Relaxed structures: KNbO3

In KNbO3, one K atom in 8 was replaced by Rb, Sr or Ba. All runs used one cell of 40 atoms, in which the atoms and the lattice relaxed.

Rb substituting for K in KNbO3 (P4mm), 1 in 8, relaxed in r2SCAN:
{"group": "I4mm", "cell": {"a": 11.254, "c": 8.255}, "sites": [["K", "2a", 0, 0, 0.4988], ["K", "4b", 0, 0.5, 0.4991], ["K", "8c", 0.2498, 0.2498, 0.999], ["Nb", "8d", 0, 0.2505, 0.7395], ["Nb", "8d", 0, 0.2506, 0.241], ["O", "8c", 0.1256, 0.1256, 0.2642], ["O", "8c", 0.1259, 0.1259, 0.7605], ["O", "8d", 0, 0.251, 0.5166], ["O", "8d", 0, 0.2519, 0.0179], ["O", "16e", 0.1246, 0.3752, 0.7634], ["Rb", "2a", 0, 0, 0.0016]]}

Rb substituting for K in KNbO3 (P4mm), 1 in 8, relaxed in PBEsol:
{"group": "I4mm", "cell": {"a": 11.237, "c": 8.161}, "sites": [["K", "2a", 0, 0, 0.4998], ["K", "4b", 0, 0.5, 0], ["K", "8c", 0.2498, 0.2498, 0], ["Nb", "8d", 0, 0.2505, 0.7417], ["Nb", "8d", 0, 0.2505, 0.243], ["O", "8c", 0.1256, 0.1256, 0.2639], ["O", "8c", 0.1258, 0.1258, 0.7604], ["O", "8d", 0, 0.251, 0.5144], ["O", "8d", 0, 0.2516, 0.0153], ["O", "16e", 0.1247, 0.3752, 0.763], ["Rb", "2a", 0, 0, 0.0023]]}

Sr substituting for K in KNbO3 (P4mm), 1 in 8, relaxed in r2SCAN:
{"group": "I4mm", "cell": {"a": 11.315, "c": 7.999}, "sites": [["K", "2a", 0, 0, 0.0063], ["K", "4b", 0, 0.5, 0.0063], ["K", "8c", 0.2493, 0.2493, 0.0063], ["Nb", "8d", 0, 0.2508, 0.2553], ["Nb", "8d", 0, 0.2508, 0.7566], ["O", "8c", 0.1227, 0.1227, 0.262], ["O", "8c", 0.1227, 0.1227, 0.7515], ["O", "8d", 0, 0.2466, 0.5068], ["O", "8d", 0, 0.2488, 0.007], ["O", "16e", 0.1255, 0.3745, 0.7567], ["Sr", "2a", 0, 0, 0.5062]]}

Sr substituting for K in KNbO3 (P4mm), 1 in 8, relaxed in PBEsol:
{"group": "I4mm", "cell": {"a": 11.282, "c": 7.976}, "sites": [["K", "2a", 0, 0, 0.5063], ["K", "4b", 0, 0.5, 0.0063], ["K", "8c", 0.2493, 0.2493, 0.5063], ["Nb", "8d", 0, 0.2507, 0.7553], ["Nb", "8d", 0, 0.2507, 0.2566], ["O", "8c", 0.1226, 0.1226, 0.7621], ["O", "8c", 0.1227, 0.1227, 0.2514], ["O", "8d", 0, 0.2465, 0.0068], ["O", "8d", 0, 0.2486, 0.5069], ["O", "16e", 0.1255, 0.3745, 0.2567], ["Sr", "2a", 0, 0, 0.0061]]}

Ba substituting for K in KNbO3 (P4mm), 1 in 8, relaxed in r2SCAN:
{"group": "I4mm", "cell": {"a": 11.341, "c": 8.021}, "sites": [["Ba", "2a", 0, 0, 0.5061], ["K", "2a", 0, 0, 0.006], ["K", "4b", 0, 0.5, 0.0059], ["K", "8c", 0.2494, 0.2494, 0.006], ["Nb", "8d", 0, 0.2517, 0.2534], ["Nb", "8d", 0, 0.2517, 0.7566], ["O", "8c", 0.1242, 0.1242, 0.7554], ["O", "8c", 0.1242, 0.1242, 0.2586], ["O", "8d", 0, 0.2487, 0.5076], ["O", "8d", 0, 0.2505, 0.0075], ["O", "16e", 0.1249, 0.3751, 0.257]]}

Ba substituting for K in KNbO3 (P4mm), 1 in 8, relaxed in PBEsol:
{"group": "I4mm", "cell": {"a": 11.307, "c": 7.991}, "sites": [["Ba", "2a", 0, 0, 0.2439], ["K", "2a", 0, 0, 0.744], ["K", "4b", 0, 0.5, 0.244], ["K", "8c", 0.2495, 0.2495, 0.744], ["Nb", "8d", 0, 0.2515, 0.4964], ["Nb", "8d", 0, 0.2515, 0.9934], ["O", "8c", 0.124, 0.124, 0.9949], ["O", "8c", 0.124, 0.124, 0.4911], ["O", "8d", 0, 0.2483, 0.2424], ["O", "8d", 0, 0.2503, 0.7426], ["O", "16e", 0.125, 0.375, 0.493]]}
